Relaxed structures from a DFT study of interstitial C in WSe2 (P63/mmc)

They can include metastable forms and reference structures, such as a clean host or a free molecule. Learned potentials proposed many of the starting structures, and made any amorphous part.

A periodic cell (CSe36W18, charge +2), relaxed in r2SCAN+rVV10:
55
Lattice="9.9001 0 0 4.95 8.5737 0 0 0 13.1509" pbc="T T T"
Se 8.253 0.95 1.606
Se 1.65 0.958 1.603
Se 4.955 0.959 1.604
Se 3.302 3.812 1.605
Se 6.604 3.812 1.606
Se 9.9 3.812 1.604
Se 4.956 6.667 1.607
Se 8.252 6.674 1.604
Se 11.548 6.667 1.606
W 3.295 1.902 3.263
W 6.598 1.899 3.263
W 9.894 1.901 3.263
W 4.947 4.756 3.262
W 8.244 4.761 3.262
W 11.544 4.755 3.264
W 6.595 7.619 3.262
W 9.896 7.62 3.262
W 13.194 7.611 3.263
Se 1.65 0.958 4.92
Se 4.956 0.957 4.922
Se 8.254 0.95 4.919
Se 3.303 3.811 4.921
Se 6.604 3.81 4.921
Se 9.899 3.812 4.921
Se 4.956 6.668 4.918
Se 8.252 6.674 4.922
Se 11.55 6.668 4.921
Se 11.533 4.739 8.149
Se 8.242 4.91 8.122
Se 13.193 7.455 8.07
Se 3.302 1.921 8.182
Se 6.654 1.884 8.192
Se 9.859 1.88 8.19
Se 4.952 4.749 8.164
Se 6.566 7.658 8.18
Se 9.931 7.653 8.184
W 8.254 0.592 9.85
W 1.641 0.984 9.844
W 4.974 0.98 9.844
C 8.244 2.544 9.843
W 3.289 3.825 9.841
W 6.657 3.928 9.848
W 9.861 3.925 9.836
W 4.93 6.647 9.845
W 11.573 6.629 9.843
W 8.255 6.754 9.84
Se 3.301 1.923 11.503
Se 6.637 1.879 11.506
Se 9.862 1.883 11.496
Se 4.95 4.745 11.524
Se 11.529 4.737 11.53
Se 9.928 7.649 11.5
Se 6.57 7.656 11.507
Se 8.249 4.912 11.562
Se 13.191 7.444 11.622

A periodic cell (CSe36W18), relaxed in r2SCAN+rVV10:
55
Lattice="9.9001 0 0 4.95 8.5737 0 0 0 13.1509" pbc="T T T"
Se 1.651 0.948 1.568
Se 4.949 0.947 1.577
Se 8.248 0.946 1.567
Se 3.312 3.799 1.56
Se 6.592 3.798 1.56
Se 9.9 3.817 1.557
Se 4.951 6.655 1.572
Se 8.249 6.677 1.555
Se 11.553 6.676 1.554
W 3.292 1.898 3.233
W 6.597 1.896 3.232
W 9.895 1.899 3.22
W 4.948 4.745 3.232
W 8.226 4.774 3.203
W 11.568 4.772 3.201
W 6.598 7.61 3.226
W 9.897 7.607 3.229
W 13.196 7.608 3.226
Se 9.901 3.866 4.807
Se 1.648 0.942 4.884
Se 4.95 0.943 4.896
Se 8.25 0.94 4.882
Se 3.295 3.808 4.894
Se 6.609 3.805 4.894
Se 4.952 6.658 4.893
Se 8.246 6.665 4.891
Se 11.555 6.663 4.891
Se 9.902 2.483 7.337
Se 4.95 4.761 8.248
Se 3.242 1.872 8.283
Se 6.644 1.867 8.288
Se 8.198 4.802 8.255
Se 11.603 4.809 8.256
Se 9.9 7.622 8.259
Se 6.567 7.66 8.278
Se 13.234 7.664 8.287
C 9.903 1.653 8.966
W 9.911 3.679 9.817
W 4.943 0.944 9.935
W 3.318 3.801 9.906
W 6.59 3.797 9.908
W 4.959 6.657 9.944
W 8.232 6.692 9.924
W 11.568 6.69 9.928
W 1.624 0.921 10.019
W 8.281 0.931 10.021
Se 8.287 4.724 11.509
Se 11.517 4.724 11.514
Se 3.312 1.916 11.606
Se 6.573 1.911 11.606
Se 4.952 4.739 11.584
Se 6.605 7.57 11.638
Se 9.898 7.604 11.582
Se 13.199 7.576 11.632
Se 9.902 1.91 11.707

A periodic cell (CSe36W18, atomic moments summing to 1.6 μB), relaxed in r2SCAN+rVV10:
55
Lattice="9.9001 0 0 4.95 8.5737 0 0 0 13.1509" pbc="T T T"
Se 1.655 0.944 1.557
Se 4.95 0.941 1.554
Se 8.246 0.942 1.558
Se 3.308 3.808 1.552
Se 6.595 3.808 1.552
Se 9.901 3.807 1.559
Se 4.951 6.655 1.551
Se 8.253 6.664 1.551
Se 11.546 6.664 1.553
W 3.307 1.903 3.209
W 6.585 1.903 3.21
W 9.896 1.893 3.214
W 4.947 4.752 3.224
W 8.235 4.761 3.208
W 11.559 4.758 3.208
W 6.597 7.596 3.209
W 9.895 7.608 3.223
W 13.198 7.594 3.21
Se 1.679 0.928 4.842
Se 8.223 0.928 4.845
Se 9.9 3.841 4.842
Se 4.951 0.949 4.882
Se 3.301 3.805 4.887
Se 6.602 3.805 4.887
Se 4.952 6.66 4.887
Se 8.247 6.66 4.885
Se 11.553 6.659 4.883
Se 9.915 1.918 7.153
Se 3.256 1.903 8.288
Se 6.639 1.905 8.29
Se 8.277 4.736 8.287
Se 11.52 4.736 8.287
Se 4.947 4.767 8.263
Se 9.899 7.629 8.26
Se 6.584 7.666 8.289
Se 13.215 7.664 8.29
C 9.894 1.899 8.968
W 4.953 0.953 9.934
W 3.302 3.82 9.931
W 6.601 3.823 9.932
W 4.955 6.674 9.933
W 8.259 6.68 9.932
W 11.545 6.682 9.933
W 1.61 0.988 9.999
W 8.294 0.985 9.998
W 9.905 3.766 9.996
Se 3.311 1.916 11.603
Se 6.585 1.916 11.602
Se 4.948 4.767 11.59
Se 8.242 4.775 11.602
Se 11.558 4.775 11.602
Se 6.603 7.613 11.604
Se 9.899 7.627 11.59
Se 13.196 7.612 11.603
Se 9.897 1.908 11.739

A periodic cell (CSe36W18, charge -2), relaxed in r2SCAN+rVV10:
55
Lattice="9.9001 0 0 4.95 8.5737 0 0 0 13.1509" pbc="T T T"
Se 1.655 0.944 1.535
Se 4.951 0.942 1.53
Se 8.246 0.942 1.535
Se 3.303 3.808 1.537
Se 6.597 3.807 1.539
Se 9.9 3.808 1.532
Se 4.95 6.657 1.54
Se 8.255 6.663 1.528
Se 11.546 6.664 1.532
W 3.305 1.895 3.189
W 6.59 1.891 3.191
W 9.896 1.894 3.199
W 4.946 4.75 3.204
W 8.249 4.765 3.187
W 11.545 4.76 3.189
W 6.607 7.602 3.188
W 9.894 7.609 3.202
W 13.19 7.604 3.192
Se 1.677 0.928 4.832
Se 8.23 0.931 4.837
Se 9.9 3.837 4.837
Se 4.95 0.944 4.871
Se 3.294 3.801 4.869
Se 6.608 3.798 4.867
Se 4.951 6.666 4.867
Se 8.249 6.659 4.87
Se 11.548 6.662 4.871
Se 9.927 1.927 7.104
Se 3.228 1.894 8.306
Se 6.664 1.895 8.303
Se 8.299 4.72 8.311
Se 11.498 4.718 8.308
Se 4.95 4.769 8.275
Se 9.895 7.624 8.291
Se 6.58 7.694 8.31
Se 13.22 7.688 8.303
C 9.898 1.91 8.977
W 3.299 3.816 9.939
W 6.609 3.815 9.943
W 4.953 6.685 9.945
W 11.561 6.675 9.95
W 1.589 0.996 10.037
W 4.952 0.968 9.95
W 8.313 0.995 10.028
W 9.9 3.746 10.036
W 8.241 6.672 9.955
Se 3.318 1.923 11.622
Se 6.58 1.918 11.62
Se 4.949 4.767 11.592
Se 8.231 4.774 11.625
Se 11.571 4.776 11.62
Se 6.597 7.609 11.626
Se 9.9 7.624 11.589
Se 13.197 7.607 11.622
Se 9.893 1.907 11.785

A periodic cell (CSe36W18, charge -1, atomic moments summing to 0.8 μB), relaxed in r2SCAN+rVV10:
55
Lattice="9.9001 0 0 4.95 8.5737 0 0 0 13.1509" pbc="T T T"
Se 1.659 0.944 1.546
Se 4.951 0.939 1.535
Se 8.247 0.941 1.539
Se 3.306 3.81 1.544
Se 6.595 3.809 1.541
Se 9.902 3.808 1.544
Se 4.95 6.657 1.542
Se 8.258 6.665 1.535
Se 11.547 6.659 1.545
W 3.313 1.903 3.196
W 6.587 1.894 3.192
W 9.892 1.893 3.201
W 4.947 4.754 3.213
W 8.242 4.766 3.193
W 11.552 4.753 3.203
W 6.604 7.593 3.195
W 9.896 7.61 3.21
W 13.195 7.602 3.199
Se 1.682 0.925 4.822
Se 8.224 0.934 4.837
Se 9.89 3.832 4.839
Se 4.956 0.948 4.873
Se 3.301 3.801 4.878
Se 6.606 3.801 4.869
Se 4.953 6.666 4.875
Se 8.252 6.659 4.874
Se 11.553 6.66 4.874
Se 10.066 1.876 7.142
Se 3.263 1.903 8.298
Se 6.657 1.902 8.303
Se 8.284 4.723 8.302
Se 11.5 4.731 8.306
Se 4.939 4.77 8.274
Se 9.895 7.628 8.281
Se 6.578 7.666 8.296
Se 13.21 7.684 8.306
C 9.843 1.922 8.971
W 4.954 0.963 9.947
W 3.294 3.821 9.939
W 6.598 3.823 9.943
W 4.945 6.681 9.942
W 8.247 6.672 9.943
W 11.548 6.68 9.948
W 1.587 1.003 9.997
W 8.296 0.987 10.026
W 9.898 3.759 10.026
Se 3.301 1.914 11.605
Se 6.573 1.924 11.62
Se 4.942 4.77 11.595
Se 8.229 4.779 11.617
Se 11.56 4.776 11.619
Se 6.596 7.624 11.602
Se 9.892 7.627 11.592
Se 13.193 7.604 11.624
Se 9.896 1.907 11.762

A periodic cell (CSe36W18, charge +1, atomic moments summing to 0.8 μB), relaxed in r2SCAN+rVV10:
55
Lattice="9.9001 0 0 4.95 8.5737 0 0 0 13.1509" pbc="T T T"
Se 1.65 0.948 1.575
Se 4.949 0.945 1.582
Se 8.249 0.944 1.574
Se 3.312 3.796 1.562
Se 6.592 3.796 1.563
Se 9.899 3.816 1.561
Se 4.952 6.654 1.572
Se 8.245 6.678 1.56
Se 11.557 6.677 1.562
W 3.293 1.898 3.237
W 6.597 1.896 3.237
W 9.893 1.899 3.224
W 4.947 4.744 3.234
W 8.223 4.775 3.204
W 11.57 4.77 3.203
W 6.59 7.609 3.231
W 9.895 7.605 3.233
W 13.205 7.606 3.232
Se 9.898 3.869 4.804
Se 1.649 0.946 4.89
Se 4.95 0.941 4.898
Se 8.25 0.943 4.89
Se 3.297 3.807 4.897
Se 6.607 3.807 4.895
Se 4.953 6.653 4.9
Se 8.243 6.665 4.893
Se 11.558 6.661 4.891
Se 9.903 2.489 7.35
Se 4.947 4.766 8.247
Se 8.188 4.798 8.246
Se 9.898 7.626 8.243
Se 3.249 1.871 8.275
Se 6.631 1.876 8.273
Se 11.607 4.794 8.253
Se 6.574 7.658 8.273
Se 13.231 7.658 8.287
C 9.915 1.676 8.972
W 9.907 3.688 9.825
W 4.949 0.941 9.931
W 3.317 3.792 9.904
W 6.585 3.799 9.904
W 4.966 6.658 9.943
W 8.248 6.689 9.92
W 11.549 6.693 9.919
W 1.633 0.917 10.014
W 8.276 0.933 10.004
Se 8.282 4.723 11.511
Se 11.516 4.727 11.512
Se 3.317 1.909 11.605
Se 6.578 1.909 11.599
Se 4.95 4.741 11.583
Se 6.612 7.572 11.635
Se 9.898 7.607 11.588
Se 13.193 7.581 11.619
Se 9.901 1.904 11.702

A periodic cell (CSe76W38, charge +1, atomic moments summing to 0.8 μB), relaxed in r2SCAN+rVV10:
115
Lattice="-11.5501 -8.5737 0 -13.2001 5.7158 0 -6.6001 0 -13.1509" pbc="T T T"
Se -18.152 -4.74 -11.55
Se -16.497 -7.616 -11.52
Se -24.763 -4.75 -11.494
Se -21.48 -4.755 -11.534
Se -14.828 -4.758 -11.53
Se -26.397 -1.902 -11.503
Se -23.109 -1.897 -11.505
Se -19.811 -1.864 -11.538
Se -16.491 -1.866 -11.538
Se -13.193 -1.895 -11.498
Se -9.901 -1.9 -11.497
Se -24.743 0.961 -11.499
Se -21.455 0.97 -11.505
Se -18.149 0.977 -11.505
Se -14.852 0.971 -11.499
Se -11.557 0.958 -11.501
Se -8.258 0.956 -11.514
Se -19.804 3.814 -11.507
Se -16.499 3.823 -11.499
W -14.853 -6.654 -9.853
W -18.152 -6.649 -9.875
W -19.829 -3.777 -9.903
W -16.479 -3.777 -9.9
W -21.455 -0.937 -9.85
W -18.151 -0.94 -9.862
W -9.904 1.924 -9.854
W -26.408 -3.798 -9.829
W -23.106 -3.802 -9.842
W -13.198 -3.804 -9.844
W -24.753 -0.945 -9.838
W -14.852 -0.937 -9.847
W -11.547 -0.943 -9.833
W -8.248 -0.948 -9.843
W -23.1 1.915 -9.832
W -19.804 1.915 -9.839
W -16.503 1.92 -9.835
W -13.203 1.916 -9.835
W -18.158 4.77 -9.846
Se -18.152 -4.682 -8.298
Se -16.507 -7.602 -8.202
Se -11.553 -4.754 -8.173
Se -21.44 -4.744 -8.196
Se -14.865 -4.746 -8.198
Se -26.41 -1.887 -8.174
Se -23.099 -1.896 -8.18
Se -19.804 -1.899 -8.205
Se -16.502 -1.898 -8.2
Se -13.204 -1.898 -8.179
Se -9.895 -1.893 -8.169
Se -21.45 0.957 -8.174
Se -18.152 0.955 -8.182
Se -14.853 0.961 -8.174
Se -11.543 0.967 -8.177
Se -8.251 0.972 -8.201
Se -19.802 3.819 -8.174
Se -16.511 3.825 -8.169
Se -13.201 3.82 -8.171
Se -18.156 -6.121 -5.773
Se -14.915 -6.703 -4.866
Se -11.568 -6.672 -4.906
Se -23.116 -3.815 -4.919
Se -19.859 -3.785 -4.909
Se -16.44 -3.795 -4.909
Se -13.181 -3.814 -4.919
Se -9.89 -3.794 -4.899
Se -21.462 -0.937 -4.915
Se -18.152 -0.942 -4.932
Se -14.832 -0.94 -4.923
Se -11.526 -0.947 -4.899
Se -19.796 1.934 -4.885
Se -16.504 1.924 -4.902
Se -13.183 1.906 -4.904
Se -9.834 1.876 -4.871
Se -14.866 4.766 -4.892
Se -8.216 -0.915 -4.845
Se -4.971 -0.917 -4.843
C -6.57 1.681 -4.146
W -18.153 -4.882 -3.317
W -23.102 -1.908 -3.252
W -19.8 -1.884 -3.256
W -16.498 -1.884 -3.261
W -13.191 -1.906 -3.252
W -14.845 0.954 -3.251
W -13.209 -7.623 -3.225
W -21.469 -4.769 -3.249
W -14.824 -4.774 -3.248
W -11.545 -4.762 -3.245
W -8.247 -4.76 -3.238
W -9.89 -1.902 -3.218
W -6.591 -1.906 -3.181
W -18.145 0.946 -3.243
W -11.535 0.955 -3.23
W -16.5 3.811 -3.214
W -13.199 3.81 -3.241
W -8.22 0.927 -3.12
W -4.96 0.918 -3.104
Se -11.541 -6.669 -1.582
Se -23.102 -3.806 -1.58
Se -19.777 -3.829 -1.638
Se -16.522 -3.827 -1.646
Se -13.189 -3.803 -1.581
Se -9.9 -3.821 -1.572
Se -6.592 -3.842 -1.559
Se -21.451 -0.958 -1.587
Se -18.146 -0.965 -1.584
Se -14.848 -0.957 -1.593
Se -11.557 -0.951 -1.573
Se -16.49 1.888 -1.574
Se -13.201 1.902 -1.581
Se -14.837 4.761 -1.565
Se -14.815 -6.645 -1.53
Se -8.261 -0.99 -1.5
Se -4.931 -1.002 -1.489
Se -9.922 1.926 -1.54
Se -6.597 1.921 -1.422

A periodic cell (CSe76W38), relaxed in r2SCAN+rVV10:
115
Lattice="-11.5501 -8.5737 0 -13.2001 5.7158 0 -6.6001 0 -13.1509" pbc="T T T"
Se -16.495 -7.62 -11.519
Se -24.76 -4.754 -11.491
Se -21.479 -4.757 -11.528
Se -14.829 -4.762 -11.527
Se -18.153 -4.745 -11.546
Se -26.396 -1.907 -11.5
Se -23.109 -1.899 -11.5
Se -19.811 -1.866 -11.533
Se -16.494 -1.871 -11.529
Se -13.196 -1.897 -11.496
Se -9.907 -1.903 -11.498
Se -24.745 0.957 -11.495
Se -21.458 0.968 -11.5
Se -18.15 0.974 -11.501
Se -14.851 0.967 -11.495
Se -11.557 0.956 -11.497
Se -8.258 0.954 -11.516
Se -19.804 3.812 -11.507
Se -16.495 3.816 -11.5
W -18.152 -6.655 -9.871
W -14.851 -6.661 -9.851
W -19.827 -3.781 -9.896
W -16.481 -3.783 -9.893
W -18.153 -0.941 -9.855
W -9.903 1.918 -9.851
W -26.405 -3.804 -9.827
W -23.105 -3.805 -9.837
W -13.202 -3.807 -9.839
W -24.754 -0.947 -9.833
W -21.456 -0.94 -9.845
W -14.851 -0.941 -9.841
W -11.55 -0.947 -9.831
W -8.254 -0.95 -9.846
W -23.102 1.914 -9.829
W -19.805 1.913 -9.836
W -16.502 1.916 -9.831
W -13.203 1.914 -9.83
W -18.151 4.766 -9.849
Se -18.154 -4.689 -8.289
Se -16.504 -7.614 -8.201
Se -14.867 -4.753 -8.191
Se -11.555 -4.755 -8.168
Se -21.437 -4.749 -8.19
Se -26.41 -1.892 -8.169
Se -23.1 -1.898 -8.174
Se -19.804 -1.901 -8.199
Se -16.504 -1.902 -8.195
Se -13.205 -1.902 -8.173
Se -9.896 -1.894 -8.166
Se -21.45 0.958 -8.169
Se -18.154 0.955 -8.176
Se -14.853 0.959 -8.167
Se -11.542 0.964 -8.172
Se -8.248 0.964 -8.202
Se -19.802 3.822 -8.177
Se -16.509 3.822 -8.166
Se -13.2 3.819 -8.165
Se -18.145 -6.115 -5.786
Se -14.927 -6.702 -4.858
Se -11.574 -6.67 -4.906
Se -23.114 -3.818 -4.914
Se -19.852 -3.781 -4.896
Se -16.447 -3.786 -4.901
Se -13.185 -3.814 -4.917
Se -9.89 -3.794 -4.896
Se -21.467 -0.938 -4.915
Se -18.151 -0.949 -4.916
Se -14.829 -0.94 -4.921
Se -11.522 -0.946 -4.89
Se -19.798 1.928 -4.882
Se -16.507 1.921 -4.898
Se -13.183 1.906 -4.901
Se -9.821 1.871 -4.857
Se -14.871 4.767 -4.89
Se -8.216 -0.912 -4.836
Se -4.978 -0.915 -4.837
C -6.595 1.658 -4.151
W -18.153 -4.889 -3.316
W -23.108 -1.905 -3.25
W -16.483 -1.885 -3.251
W -13.214 -7.619 -3.223
W -21.468 -4.77 -3.242
W -14.827 -4.769 -3.244
W -11.546 -4.761 -3.243
W -8.25 -4.765 -3.234
W -19.817 -1.883 -3.246
W -13.192 -1.904 -3.247
W -9.888 -1.906 -3.21
W -6.597 -1.917 -3.178
W -18.148 0.945 -3.236
W -14.846 0.953 -3.246
W -11.536 0.957 -3.223
W -16.504 3.809 -3.212
W -13.204 3.813 -3.24
W -8.219 0.932 -3.101
W -4.975 0.929 -3.101
Se -11.548 -6.667 -1.58
Se -23.106 -3.804 -1.58
Se -19.778 -3.829 -1.633
Se -16.523 -3.829 -1.639
Se -13.192 -3.803 -1.578
Se -9.902 -3.823 -1.567
Se -6.595 -3.846 -1.552
Se -21.464 -0.959 -1.577
Se -18.148 -0.969 -1.582
Se -14.842 -0.953 -1.584
Se -11.557 -0.951 -1.569
Se -16.494 1.889 -1.571
Se -13.205 1.907 -1.578
Se -14.842 4.763 -1.565
Se -14.82 -6.641 -1.529
Se -8.258 -1 -1.491
Se -4.934 -1.002 -1.492
Se -9.929 1.93 -1.528
Se -6.599 1.926 -1.411

A periodic cell (CSe76W38, charge -2), relaxed in r2SCAN+rVV10:
115
Lattice="-11.5501 -8.5737 0 -13.2001 5.7158 0 -6.6001 0 -13.1509" pbc="T T T"
Se -16.488 -7.629 -11.535
Se -24.75 -4.767 -11.478
Se -21.466 -4.757 -11.512
Se -18.15 -4.757 -11.536
Se -14.835 -4.759 -11.514
Se -26.377 -1.914 -11.498
Se -23.101 -1.902 -11.48
Se -19.805 -1.885 -11.501
Se -16.495 -1.887 -11.499
Se -13.203 -1.907 -11.481
Se -9.916 -1.923 -11.499
Se -24.747 0.948 -11.481
Se -21.455 0.947 -11.484
Se -14.853 0.948 -11.474
Se -11.566 0.941 -11.493
Se -8.259 0.943 -11.534
Se -18.146 0.953 -11.483
Se -19.8 3.792 -11.512
Se -16.483 3.794 -11.497
W -18.151 -6.672 -9.872
W -14.841 -6.676 -9.864
W -19.802 -3.802 -9.867
W -16.499 -3.804 -9.866
W -8.259 -0.961 -9.864
W -9.906 1.899 -9.862
W -18.142 4.755 -9.865
W -26.398 -3.814 -9.822
W -23.099 -3.812 -9.823
W -13.2 -3.814 -9.824
W -24.748 -0.955 -9.816
W -21.451 -0.952 -9.819
W -18.15 -0.954 -9.826
W -14.852 -0.957 -9.814
W -11.552 -0.96 -9.823
W -23.101 1.9 -9.818
W -19.802 1.901 -9.827
W -16.5 1.903 -9.815
W -13.202 1.901 -9.816
Se -16.483 -7.634 -8.229
Se -21.429 -4.774 -8.181
Se -14.869 -4.777 -8.182
Se -11.553 -4.762 -8.152
Se -18.152 -4.743 -8.232
Se -26.412 -1.901 -8.162
Se -23.097 -1.91 -8.151
Se -19.798 -1.92 -8.166
Se -16.506 -1.923 -8.163
Se -13.199 -1.913 -8.152
Se -9.888 -1.901 -8.163
Se -8.266 0.941 -8.225
Se -21.446 0.953 -8.153
Se -18.154 0.95 -8.156
Se -11.536 0.953 -8.165
Se -19.8 3.828 -8.183
Se -16.51 3.819 -8.164
Se -13.196 3.81 -8.153
Se -14.852 0.948 -8.146
Se -18.13 -6.662 -5.959
Se -11.573 -6.662 -4.875
Se -23.074 -3.822 -4.863
Se -13.23 -3.817 -4.861
Se -9.89 -3.782 -4.875
Se -21.433 -0.965 -4.876
Se -18.152 -0.973 -4.857
Se -14.864 -0.965 -4.876
Se -11.527 -0.932 -4.859
Se -19.797 1.949 -4.861
Se -16.513 1.934 -4.875
Se -13.18 1.914 -4.876
Se -14.875 4.789 -4.857
Se -14.955 -6.675 -4.793
Se -19.732 -3.887 -4.794
Se -16.568 -3.887 -4.795
Se -8.208 -0.843 -4.798
Se -4.986 -0.843 -4.796
Se -9.795 1.899 -4.798
C -6.599 1.912 -4.095
W -13.211 -7.601 -3.184
W -21.441 -4.761 -3.162
W -14.86 -4.757 -3.159
W -11.547 -4.751 -3.216
W -8.246 -4.76 -3.217
W -23.103 -1.896 -3.219
W -19.802 -1.913 -3.185
W -16.499 -1.912 -3.185
W -13.198 -1.895 -3.212
W -9.883 -1.889 -3.188
W -6.597 -1.884 -3.161
W -18.151 0.959 -3.212
W -14.851 0.961 -3.224
W -11.538 0.971 -3.189
W -16.514 3.825 -3.185
W -13.203 3.821 -3.213
W -18.148 -4.827 -3.042
W -8.187 0.999 -3.046
W -5.012 0.996 -3.041
Se -11.541 -6.652 -1.55
Se -9.895 -3.811 -1.553
Se -21.463 -0.943 -1.55
Se -14.841 -0.935 -1.551
Se -16.497 1.902 -1.551
Se -13.213 1.916 -1.554
Se -14.817 -6.648 -1.472
Se -23.119 -3.791 -1.542
Se -19.829 -3.781 -1.474
Se -16.474 -3.776 -1.47
Se -13.179 -3.791 -1.539
Se -6.6 -3.823 -1.54
Se -8.256 -0.978 -1.475
Se -4.94 -0.982 -1.471
Se -18.151 -0.94 -1.542
Se -11.552 -0.944 -1.545
Se -9.937 1.924 -1.474
Se -14.847 4.77 -1.543
Se -6.602 1.913 -1.283

A periodic cell (CSe76W38, charge -1, atomic moments summing to 0.8 μB), relaxed in r2SCAN+rVV10:
115
Lattice="-11.5501 -8.5737 0 -13.2001 5.7158 0 -6.6001 0 -13.1509" pbc="T T T"
Se -16.49 -7.631 -11.534
Se -24.752 -4.771 -11.493
Se -21.468 -4.758 -11.523
Se -18.151 -4.758 -11.535
Se -14.838 -4.757 -11.521
Se -26.38 -1.915 -11.509
Se -23.1 -1.905 -11.494
Se -19.804 -1.889 -11.511
Se -16.497 -1.895 -11.505
Se -13.203 -1.91 -11.488
Se -9.915 -1.922 -11.507
Se -24.749 0.948 -11.49
Se -21.453 0.947 -11.495
Se -18.148 0.95 -11.494
Se -14.853 0.944 -11.488
Se -11.569 0.937 -11.508
Se -8.262 0.942 -11.541
Se -19.805 3.79 -11.524
Se -16.485 3.791 -11.51
W -18.156 -6.674 -9.882
W -14.833 -6.664 -9.871
W -19.811 -3.801 -9.875
W -16.493 -3.81 -9.864
W -8.255 -0.963 -9.87
W -9.913 1.901 -9.874
W -18.147 4.74 -9.874
W -26.399 -3.815 -9.835
W -23.102 -3.812 -9.836
W -13.201 -3.816 -9.83
W -24.747 -0.955 -9.828
W -21.45 -0.954 -9.83
W -18.151 -0.956 -9.834
W -14.851 -0.958 -9.825
W -11.551 -0.958 -9.833
W -23.1 1.901 -9.828
W -19.801 1.902 -9.835
W -16.498 1.9 -9.828
W -13.202 1.898 -9.83
Se -16.476 -7.644 -8.253
Se -21.442 -4.773 -8.19
Se -14.862 -4.777 -8.18
Se -11.551 -4.765 -8.161
Se -18.165 -4.745 -8.242
Se -26.407 -1.905 -8.176
Se -23.1 -1.911 -8.164
Se -19.802 -1.918 -8.176
Se -16.505 -1.922 -8.171
Se -13.198 -1.913 -8.162
Se -9.89 -1.903 -8.175
Se -18.153 0.948 -8.166
Se -14.851 0.946 -8.159
Se -8.275 0.941 -8.237
Se -21.447 0.95 -8.163
Se -11.541 0.952 -8.175
Se -19.802 3.819 -8.186
Se -16.508 3.811 -8.176
Se -13.2 3.806 -8.167
Se -17.982 -6.704 -5.938
Se -11.57 -6.66 -4.875
Se -23.086 -3.817 -4.864
Se -13.228 -3.809 -4.862
Se -9.897 -3.781 -4.874
Se -21.443 -0.959 -4.873
Se -18.154 -0.963 -4.86
Se -14.867 -0.961 -4.873
Se -11.538 -0.932 -4.864
Se -19.805 1.939 -4.865
Se -16.513 1.929 -4.878
Se -13.187 1.915 -4.875
Se -14.873 4.786 -4.859
Se -14.919 -6.664 -4.807
Se -19.752 -3.87 -4.801
Se -16.562 -3.869 -4.8
Se -8.221 -0.853 -4.806
Se -4.985 -0.883 -4.813
Se -9.814 1.905 -4.806
C -6.649 1.932 -4.112
W -13.208 -7.604 -3.185
W -21.453 -4.756 -3.164
W -14.863 -4.754 -3.164
W -11.554 -4.751 -3.215
W -8.252 -4.755 -3.216
W -23.109 -1.898 -3.215
W -19.803 -1.908 -3.189
W -16.506 -1.905 -3.185
W -13.204 -1.895 -3.21
W -9.894 -1.884 -3.193
W -6.608 -1.891 -3.169
W -18.155 0.963 -3.211
W -14.856 0.962 -3.221
W -11.542 0.966 -3.194
W -16.512 3.82 -3.189
W -13.207 3.823 -3.21
W -18.152 -4.813 -3.057
W -8.203 0.994 -3.061
W -5.019 1 -3.089
Se -9.901 -3.804 -1.553
Se -21.463 -0.941 -1.551
Se -13.211 1.917 -1.553
Se -14.839 -6.656 -1.492
Se -11.545 -6.65 -1.546
Se -23.122 -3.79 -1.537
Se -19.829 -3.78 -1.48
Se -16.481 -3.776 -1.475
Se -13.187 -3.792 -1.538
Se -6.604 -3.819 -1.539
Se -8.26 -0.973 -1.482
Se -4.949 -0.962 -1.498
Se -18.155 -0.935 -1.541
Se -14.845 -0.933 -1.548
Se -11.556 -0.942 -1.544
Se -16.501 1.905 -1.548
Se -9.938 1.926 -1.48
Se -14.853 4.771 -1.539
Se -6.602 1.913 -1.313
